Relaxed structures: SrTiO3

In SrTiO3, a fraction x of the Ti atoms was replaced by Hf. Every composition used one cell of 10 atoms with 2 of these sites, and the atoms and the lattice relaxed.

SrTiO3 (Pm-3m), relaxed in PW91 (GPAW):
{"group": "Pm-3m", "cell": {"a": 3.938}, "sites": [["O", "3d", 0, 0, 0.5], ["Sr", "1b", 0.5, 0.5, 0.5], ["Ti", "1a", 0, 0, 0]]}

Sr2HfTiO6 (Fm-3m), unstable to distortion according to a learned potential, relaxed in PBEsol (VASP):
{"group": "Fm-3m", "cell": {"a": 7.988}, "sites": [["Hf", "4a", 0, 0, 0], ["O", "24e", 0, 0, 0.2561], ["Sr", "8c", 0.25, 0.25, 0.25], ["Ti", "4b", 0, 0, 0.5]]}

Sr2HfTiO6 (Fm-3m), unstable to distortion according to a learned potential, relaxed in PW91 (GPAW):
{"group": "Fm-3m", "cell": {"a": 8.085}, "sites": [["Hf", "4a", 0, 0, 0], ["O", "24e", 0, 0, 0.2565], ["Sr", "8c", 0.25, 0.25, 0.25], ["Ti", "4b", 0, 0, 0.5]]}

SrHfO3 (Pm-3m), relaxed in PW91 (GPAW):
{"group": "Pm-3m", "cell": {"a": 4.151}, "sites": [["Hf", "1a", 0, 0, 0], ["O", "3d", 0, 0, 0.5], ["Sr", "1b", 0.5, 0.5, 0.5]]}
